Relaxed structures: BaCa3Pd

In BaCa3Pd, one Pd atom in 5 was replaced by Co, Ni or Au. All runs used one cell of 25 atoms, in which the atoms and the lattice relaxed.

BaCa3Pd (I4mm), relaxed in r2SCAN+rVV10:
{"group": "I4mm", "cell": {"a": 5.777, "c": 11.701}, "sites": [["Ba", "2a", 0, 0, 0.9989], ["Ca", "2a", 0, 0, 0.5006], ["Ca", "4b", 0, 0.5, 0.2486], ["Pd", "2a", 0, 0, 0.2619]]}

Co substituting for Pd in BaCa3Pd (I4mm), 1 in 5, relaxed in r2SCAN:
{"group": "I4", "cell": {"a": 12.944, "c": 11.678}, "sites": [["Ba", "2a", 0, 0, 0.9889], ["Ba", "8c", 0.0997, 0.3008, 0.5008], ["Ca", "2a", 0, 0, 0.5183], ["Ca", "4b", 0, 0.5, 0.2504], ["Ca", "8c", 0.0977, 0.8022, 0.2503], ["Ca", "8c", 0.0983, 0.8052, 0.7505], ["Ca", "8c", 0.1, 0.2978, 0.9979], ["Co", "2a", 0, 0, 0.7531], ["Pd", "8c", 0.1023, 0.3007, 0.237]]}

Co substituting for Pd in BaCa3Pd (I4mm), 1 in 5, relaxed in PBEsol:
{"group": "I4", "cell": {"a": 12.751, "c": 11.381}, "sites": [["Ba", "2a", 0, 0, 0.9913], ["Ba", "8c", 0.1003, 0.3011, 0.5031], ["Ca", "2a", 0, 0, 0.5158], ["Ca", "4b", 0, 0.5, 0.2499], ["Ca", "8c", 0.0971, 0.8025, 0.25], ["Ca", "8c", 0.0977, 0.8058, 0.7502], ["Ca", "8c", 0.1005, 0.2984, 0.9945], ["Co", "2a", 0, 0, 0.7559], ["Pd", "8c", 0.103, 0.3009, 0.2382]]}

Co substituting for Pd in BaCa3Pd (I4mm), 1 in 5, relaxed in r2SCAN+rVV10:
{"group": "I4", "cell": {"a": 12.882, "c": 11.537}, "sites": [["Ba", "2a", 0, 0, 0.991], ["Ba", "8c", 0.0999, 0.3011, 0.5031], ["Ca", "2a", 0, 0, 0.5159], ["Ca", "4b", 0, 0.5, 0.2505], ["Ca", "8c", 0.0975, 0.8025, 0.2506], ["Ca", "8c", 0.0982, 0.8051, 0.7505], ["Ca", "8c", 0.1001, 0.2978, 0.9952], ["Co", "2a", 0, 0, 0.7541], ["Pd", "8c", 0.1024, 0.3008, 0.2369]]}

Ni substituting for Pd in BaCa3Pd (I4mm), 1 in 5, relaxed in r2SCAN:
{"group": "I4", "cell": {"a": 12.938, "c": 11.831}, "sites": [["Ba", "2a", 0, 0, 0.9929], ["Ba", "8c", 0.1004, 0.3008, 0.4985], ["Ca", "2a", 0, 0, 0.5126], ["Ca", "4b", 0, 0.5, 0.2508], ["Ca", "8c", 0.0987, 0.8009, 0.251], ["Ca", "8c", 0.0988, 0.8032, 0.7505], ["Ca", "8c", 0.1001, 0.2993, 0.0014], ["Ni", "2a", 0, 0, 0.7434], ["Pd", "8c", 0.1016, 0.3005, 0.2377]]}

Ni substituting for Pd in BaCa3Pd (I4mm), 1 in 5, relaxed in PBEsol:
{"group": "I4", "cell": {"a": 12.747, "c": 11.519}, "sites": [["Ba", "2a", 0, 0, 0.9952], ["Ba", "8c", 0.1007, 0.3011, 0.5013], ["Ca", "2a", 0, 0, 0.5098], ["Ca", "4b", 0, 0.5, 0.2505], ["Ca", "8c", 0.0983, 0.8011, 0.2509], ["Ca", "8c", 0.0986, 0.8037, 0.75], ["Ca", "8c", 0.1005, 0.2994, 0.9978], ["Ni", "2a", 0, 0, 0.7449], ["Pd", "8c", 0.1021, 0.3006, 0.239]]}

Ni substituting for Pd in BaCa3Pd (I4mm), 1 in 5, relaxed in r2SCAN+rVV10:
{"group": "I4", "cell": {"a": 12.876, "c": 11.691}, "sites": [["Ba", "2a", 0, 0, 0.9951], ["Ba", "8c", 0.1005, 0.301, 0.5007], ["Ca", "2a", 0, 0, 0.5101], ["Ca", "4b", 0, 0.5, 0.251], ["Ca", "8c", 0.0986, 0.8011, 0.2513], ["Ca", "8c", 0.0988, 0.8032, 0.7505], ["Ca", "8c", 0.1002, 0.2993, 0.9989], ["Ni", "2a", 0, 0, 0.7435], ["Pd", "8c", 0.1017, 0.3005, 0.2376]]}

Au substituting for Pd in BaCa3Pd (I4mm), 1 in 5, relaxed in r2SCAN:
{"group": "I4", "cell": {"a": 12.994, "c": 11.931}, "sites": [["Au", "2a", 0, 0, 0.7351], ["Ba", "2a", 0, 0, 0.0023], ["Ba", "8c", 0.0989, 0.2996, 0.4985], ["Ca", "2a", 0, 0, 0.493], ["Ca", "4b", 0, 0.5, 0.2513], ["Ca", "8c", 0.0996, 0.2995, 0.0037], ["Ca", "8c", 0.1013, 0.7991, 0.2504], ["Ca", "8c", 0.1015, 0.7969, 0.752], ["Pd", "8c", 0.0984, 0.2996, 0.2389]]}

Au substituting for Pd in BaCa3Pd (I4mm), 1 in 5, relaxed in PBEsol:
{"group": "I4", "cell": {"a": 12.818, "c": 11.644}, "sites": [["Au", "2a", 0, 0, 0.735], ["Ba", "2a", 0, 0, 0.0041], ["Ba", "8c", 0.0989, 0.2993, 0.5007], ["Ca", "2a", 0, 0, 0.489], ["Ca", "4b", 0, 0.5, 0.2511], ["Ca", "8c", 0.0995, 0.2996, 0.001], ["Ca", "8c", 0.1014, 0.7991, 0.25], ["Ca", "8c", 0.1015, 0.7968, 0.7522], ["Pd", "8c", 0.0983, 0.2996, 0.2403]]}

Au substituting for Pd in BaCa3Pd (I4mm), 1 in 5, relaxed in r2SCAN+rVV10:
{"group": "I4", "cell": {"a": 12.935, "c": 11.799}, "sites": [["Au", "2a", 0, 0, 0.7346], ["Ba", "2a", 0, 0, 0.0042], ["Ba", "8c", 0.0988, 0.2994, 0.5005], ["Ca", "2a", 0, 0, 0.4904], ["Ca", "4b", 0, 0.5, 0.2515], ["Ca", "8c", 0.0995, 0.2994, 0.0015], ["Ca", "8c", 0.1014, 0.7989, 0.2503], ["Ca", "8c", 0.1015, 0.797, 0.7525], ["Pd", "8c", 0.0984, 0.2996, 0.2389]]}
